Relaxed structures: InGa2P2Sb

Biaxial strain was applied to InGa2P2Sb in the (010) plane. Positive strain is tensile. Indices refer to the conventional cell of the ordered crystal (Imm2). The atoms and the rest of the lattice relaxed, so that the only stress is the imposed one.

InGa2P2Sb (Imm2), +0.5% biaxial strain in the (010) plane, relaxed in r2SCAN (VASP):
{"group": "Imm2", "cell": {"a": 4.099, "b": 12.375, "c": 5.847}, "sites": [["Ga", "4d", 0, 0.3182, 0.0153], ["In", "2a", 0, 0, 0.9631], ["P", "4d", 0, 0.1782, 0.7387], ["Sb", "2b", 0, 0.5, 0.779]]}

InGa2P2Sb (Imm2), +0.5% biaxial strain in the (010) plane, relaxed in PBEsol (VASP):
{"group": "Imm2", "cell": {"a": 4.083, "b": 12.324, "c": 5.826}, "sites": [["Ga", "4d", 0, 0.3179, 0.0157], ["In", "2a", 0, 0, 0.9627], ["P", "4d", 0, 0.178, 0.7384], ["Sb", "2b", 0, 0.5, 0.7792]]}

InGa2P2Sb (Imm2), +1% biaxial strain in the (010) plane, relaxed in r2SCAN (VASP):
{"group": "Imm2", "cell": {"a": 4.12, "b": 12.343, "c": 5.876}, "sites": [["Ga", "4d", 0, 0.3181, 0.0155], ["In", "2a", 0, 0, 0.9641], ["P", "4d", 0, 0.1782, 0.7383], ["Sb", "2b", 0, 0.5, 0.7783]]}

InGa2P2Sb (Imm2), +1% biaxial strain in the (010) plane, relaxed in PBEsol (VASP):
{"group": "Imm2", "cell": {"a": 4.103, "b": 12.29, "c": 5.855}, "sites": [["Ga", "4d", 0, 0.3179, 0.016], ["In", "2a", 0, 0, 0.9636], ["P", "4d", 0, 0.178, 0.738], ["Sb", "2b", 0, 0.5, 0.7783]]}

InGa2P2Sb (Imm2), +1.5% biaxial strain in the (010) plane, relaxed in r2SCAN (VASP):
{"group": "Imm2", "cell": {"a": 4.14, "b": 12.312, "c": 5.905}, "sites": [["Ga", "4d", 0, 0.318, 0.0158], ["In", "2a", 0, 0, 0.965], ["P", "4d", 0, 0.1782, 0.738], ["Sb", "2b", 0, 0.5, 0.7775]]}

InGa2P2Sb (Imm2), +1.5% biaxial strain in the (010) plane, relaxed in PBEsol (VASP):
{"group": "Imm2", "cell": {"a": 4.124, "b": 12.258, "c": 5.884}, "sites": [["Ga", "4d", 0, 0.3178, 0.0163], ["In", "2a", 0, 0, 0.9644], ["P", "4d", 0, 0.1781, 0.7377], ["Sb", "2b", 0, 0.5, 0.7775]]}

InGa2P2Sb (Imm2), +1.5% biaxial strain in the (010) plane, other dimensions held, relaxed in r2SCAN (VASP):
{"group": "Imm2", "cell": {"a": 4.14, "b": 12.409, "c": 5.905}, "sites": [["Ga", "4d", 0, 0.3182, 0.0152], ["In", "2a", 0, 0, 0.9645], ["P", "4d", 0, 0.1781, 0.7386], ["Sb", "2b", 0, 0.5, 0.7779]]}

InGa2P2Sb (Imm2), +1.5% biaxial strain in the (010) plane, other dimensions held, relaxed in PBEsol (VASP):
{"group": "Imm2", "cell": {"a": 4.124, "b": 12.36, "c": 5.884}, "sites": [["Ga", "4d", 0, 0.3179, 0.0157], ["In", "2a", 0, 0, 0.964], ["P", "4d", 0, 0.1779, 0.7383], ["Sb", "2b", 0, 0.5, 0.778]]}
